Relaxed structures: RuNiBi2

Biaxial strain was applied to RuNiBi2 in the (0001) plane. Positive strain is tensile. The atoms and the rest of the lattice relaxed, so that the only stress is the imposed one.

RuNiBi2 (P-3m1), -0.8% biaxial strain in the (0001) plane, relaxed in PBE (VASP):
{"group": "P-3m1", "cell": {"a": 4.126, "c": 5.541}, "sites": [["Bi", "2d", "1/3", "2/3", 0.2452], ["Ni", "1a", 0, 0, 0], ["Ru", "1b", 0, 0, 0.5]]}

RuNiBi2 (P-3m1), +0.8% biaxial strain in the (0001) plane, relaxed in PBE (VASP):
{"group": "P-3m1", "cell": {"a": 4.193, "c": 5.46}, "sites": [["Bi", "2d", "1/3", "2/3", 0.2471], ["Ni", "1a", 0, 0, 0], ["Ru", "1b", 0, 0, 0.5]]}

RuNiBi2 (P-3m1), +1.6% biaxial strain in the (0001) plane, relaxed in PBE (VASP):
{"group": "P-3m1", "cell": {"a": 4.226, "c": 5.422}, "sites": [["Bi", "2d", "1/3", "2/3", 0.248], ["Ni", "1a", 0, 0, 0], ["Ru", "1b", 0, 0, 0.5]]}

RuNiBi2 (P-3m1), +1.6% biaxial strain in the (0001) plane, other dimensions held, relaxed in PBE (VASP):
{"group": "P-3m1", "cell": {"a": 4.226, "c": 5.5}, "sites": [["Bi", "2d", "1/3", "2/3", 0.2483], ["Ni", "1a", 0, 0, 0], ["Ru", "1b", 0, 0, 0.5]]}
